Relaxed structures: Hf2TiSe2Te4

In a sheet of Hf2TiSe2Te4, one Te atom in 12 (next to 3 Hf) was replaced by As, Br or Bi. All runs used one cell of 27 atoms, in which the atoms and the in-plane lattice relaxed.

A sheet of Hf2TiSe2Te4, relaxed in r2SCAN+D3(BJ)-ATM:
27
Lattice="2.1689 -11.3032 0 8.7009 7.5293 0 0 0 16.6008" pbc="T T F"
Te 2.775 -9.234 6.527
Te 5.856 -6.689 6.486
Te 2.052 -5.466 6.527
Te 5.133 -2.922 6.486
Te 1.329 -1.698 6.527
Te 4.41 0.846 6.486
Se 8.748 -4.181 6.883
Se 8.025 -0.413 6.883
Se 7.302 3.354 6.883
Hf 5.005 -8.806 8.273
Ti 1.446 -7.535 8.3
Hf 4.282 -5.038 8.273
Ti 0.723 -3.768 8.3
Hf 7.311 -2.504 8.328
Hf 3.559 -1.27 8.273
Ti 0 0 8.3
Hf 6.588 1.264 8.328
Hf 5.865 5.032 8.328
Se 3.567 -7.128 9.718
Se 2.844 -3.361 9.718
Se 2.122 0.407 9.718
Te 6.46 -4.62 10.114
Te 9.541 -2.076 10.074
Te 5.737 -0.852 10.114
Te 8.818 1.692 10.074
Te 5.014 2.915 10.114
Te 8.095 5.46 10.074

As substituting for Te (next to 3 Hf) in a sheet of Hf2TiSe2Te4, 1 in 12, relaxed in r2SCAN:
27
Lattice="2.1563 -11.2373 0 8.7402 7.5027 0 0 0 16.6008" pbc="T T F"
Te 2.784 -9.179 6.535
Te 5.852 -6.644 6.497
Te 2.064 -5.425 6.535
Te 5.123 -2.922 6.457
Te 1.376 -1.678 6.549
Te 4.396 0.865 6.457
Se 8.092 -0.389 6.848
Se 8.762 -4.124 6.894
Se 7.332 3.328 6.894
Hf 5.021 -8.757 8.313
Hf 4.298 -4.989 8.313
Ti 10.15 0.006 8.309
Ti 9.451 3.76 8.285
Hf 5.896 5.015 8.31
Ti 8.734 7.496 8.285
Hf 7.245 -2.406 8.359
Hf 3.687 -1.234 8.357
Hf 6.558 1.171 8.359
Se 3.555 -7.085 9.73
Se 2.835 -3.335 9.733
Se 2.118 0.401 9.733
As 5.764 -0.836 9.856
Te 6.484 -4.566 10.133
Te 9.549 -2.046 10.079
Te 8.832 1.69 10.079
Te 5.052 2.896 10.133
Te 8.124 5.442 10.083

As substituting for Te (next to 3 Hf) in a sheet of Hf2TiSe2Te4, 1 in 12, relaxed in PBEsol:
27
Lattice="2.1033 -10.9613 0 8.5042 7.3142 0 0 0 16.6008" pbc="T T F"
Te 4.964 -2.855 6.438
Te 4.255 0.836 6.438
Te 2.723 -8.951 6.517
Te 5.678 -6.487 6.475
Te 2.02 -5.292 6.517
Te 1.353 -1.634 6.536
Se 8.539 -4.021 6.83
Se 7.886 -0.381 6.79
Se 7.145 3.242 6.83
Hf 4.887 -8.543 8.333
Hf 4.182 -4.87 8.333
Ti 10.602 -3.647 8.296
Hf 7.068 -2.358 8.325
Ti 9.893 0.004 8.307
Hf 6.394 1.152 8.325
Ti 9.2 3.659 8.296
Hf 5.738 4.889 8.29
Hf 3.574 -1.208 8.373
Se 3.452 -6.914 9.794
Se 2.748 -3.256 9.794
Se 2.049 0.389 9.794
As 5.63 -0.814 9.887
Te 9.283 -2.003 10.096
Te 8.583 1.643 10.096
Te 7.893 5.303 10.101
Te 6.332 -4.452 10.15
Te 4.935 2.826 10.15

Br substituting for Te (next to 3 Hf) in a sheet of Hf2TiSe2Te4, 1 in 12, relaxed in r2SCAN:
27
Lattice="2.1744 -11.3318 0 8.738 7.5512 0 0 0 16.6008" pbc="T T F"
Te 2.778 -9.261 6.541
Te 5.897 -6.701 6.517
Te 2.052 -5.477 6.541
Te 5.167 -2.927 6.497
Te 1.287 -1.711 6.508
Te 4.441 0.854 6.497
Se 8.794 -4.211 6.889
Se 8.042 -0.415 6.906
Se 7.336 3.389 6.889
Hf 3.472 -1.292 8.173
Hf 5.016 -8.827 8.272
Ti 1.463 -7.552 8.305
Hf 4.292 -5.052 8.272
Hf 7.404 -2.562 8.298
Hf 6.654 1.343 8.298
Ti 2.179 -11.318 8.354
Ti 0.734 -3.789 8.354
Hf 5.896 5.048 8.394
Se 3.581 -7.145 9.727
Se 2.874 -3.334 9.721
Se 2.16 0.383 9.721
Br 5.75 -0.855 9.849
Te 6.476 -4.594 10.13
Te 9.551 -2.072 10.104
Te 8.831 1.683 10.104
Te 5.04 2.887 10.13
Te 8.132 5.477 10.12

Br substituting for Te (next to 3 Hf) in a sheet of Hf2TiSe2Te4, 1 in 12, relaxed in PBEsol:
27
Lattice="2.1019 -10.9539 0 8.5163 7.3128 0 0 0 16.6008" pbc="T T F"
Te 2.707 -8.946 6.513
Te 5.706 -6.477 6.481
Te 2.006 -5.293 6.513
Te 5.012 -2.825 6.469
Te 1.274 -1.648 6.482
Te 4.311 0.829 6.469
Se 8.567 -4.052 6.817
Se 7.847 -0.387 6.834
Se 7.159 3.284 6.817
Hf 3.405 -1.239 8.232
Hf 4.873 -8.53 8.308
Hf 4.172 -4.877 8.308
Ti 0.705 -3.65 8.332
Hf 7.19 -2.459 8.289
Ti 0.004 0 8.332
Ti 9.91 0.009 8.312
Hf 6.47 1.294 8.289
Hf 5.749 4.889 8.346
Se 3.461 -6.907 9.795
Se 2.768 -3.229 9.791
Se 2.077 0.373 9.791
Br 5.607 -0.817 9.878
Te 9.295 -1.998 10.128
Te 8.596 1.645 10.128
Te 7.914 5.304 10.138
Te 6.321 -4.44 10.159
Te 4.929 2.813 10.159

Bi substituting for Te (next to 3 Hf) in a sheet of Hf2TiSe2Te4, 1 in 12, relaxed in r2SCAN:
27
Lattice="2.1626 -11.2701 0 8.7477 7.5211 0 0 0 16.6008" pbc="T T F"
Te 2.778 -9.213 6.523
Te 5.879 -6.662 6.495
Te 2.054 -5.439 6.523
Te 5.132 -2.916 6.458
Te 1.33 -1.692 6.547
Te 4.409 0.851 6.458
Se 8.082 -0.397 6.835
Se 8.787 -4.172 6.881
Se 7.34 3.372 6.881
Ti 2.163 -11.263 8.313
Hf 5.019 -8.781 8.271
Ti 1.467 -7.509 8.29
Hf 4.296 -5.012 8.271
Ti 0.724 -3.763 8.313
Hf 7.339 -2.47 8.262
Hf 3.589 -1.259 8.266
Hf 6.624 1.255 8.262
Hf 5.893 5.026 8.342
Se 3.566 -7.106 9.715
Se 2.858 -3.347 9.729
Se 2.137 0.411 9.729
Te 6.465 -4.549 10.121
Te 9.541 -2.038 10.061
Te 8.83 1.668 10.061
Te 5.043 2.862 10.121
Te 8.126 5.454 10.083
Bi 5.777 -0.839 10.303

Bi substituting for Te (next to 3 Hf) in a sheet of Hf2TiSe2Te4, 1 in 12, relaxed in PBEsol:
27
Lattice="2.0706 -10.7907 0 8.531 7.231 0 0 0 16.6008" pbc="T T F"
Te 4.968 -2.779 6.423
Te 4.277 0.824 6.423
Te 2.711 -8.822 6.474
Te 5.694 -6.366 6.475
Te 2.014 -5.189 6.474
Te 1.312 -1.613 6.49
Se 7.874 -0.354 6.734
Se 8.55 -3.982 6.794
Se 7.159 3.267 6.794
Hf 7.149 -2.35 8.22
Hf 6.461 1.232 8.22
Hf 4.856 -8.395 8.313
Ti 1.411 -7.188 8.25
Hf 4.164 -4.792 8.313
Ti 10.583 -3.558 8.306
Hf 3.449 -1.203 8.28
Ti 9.205 3.626 8.306
Hf 5.75 4.833 8.356
Se 3.41 -6.804 9.795
Se 2.736 -3.194 9.812
Se 2.05 0.383 9.812
Te 9.273 -1.914 10.093
Te 8.596 1.613 10.093
Te 7.919 5.249 10.136
Te 6.276 -4.296 10.182
Te 4.93 2.716 10.182
Bi 5.648 -0.781 10.362

Bi substituting for Te (next to 3 Hf) in a sheet of Hf2TiSe2Te4, 1 in 12, relaxed in r2SCAN+D3(BJ)-ATM:
27
Lattice="2.1512 -11.2108 0 8.6939 7.48 0 0 0 16.6008" pbc="T T F"
Te 2.764 -9.166 6.518
Te 5.844 -6.628 6.49
Te 2.043 -5.41 6.518
Te 5.099 -2.901 6.451
Te 1.324 -1.683 6.542
Te 4.38 0.846 6.451
Se 8.033 -0.396 6.825
Se 8.737 -4.153 6.87
Se 7.297 3.355 6.87
Ti 2.15 -11.204 8.316
Hf 4.989 -8.734 8.273
Ti 1.458 -7.469 8.288
Hf 4.271 -4.987 8.273
Ti 0.719 -3.744 8.316
Hf 7.294 -2.462 8.256
Hf 3.566 -1.253 8.266
Hf 6.582 1.25 8.256
Hf 5.856 4.998 8.342
Se 3.545 -7.069 9.726
Se 2.842 -3.329 9.74
Se 2.125 0.407 9.74
Te 6.428 -4.524 10.126
Te 9.482 -2.028 10.067
Te 8.775 1.656 10.067
Te 5.014 2.845 10.126
Te 8.076 5.424 10.09
Bi 5.75 -0.834 10.308
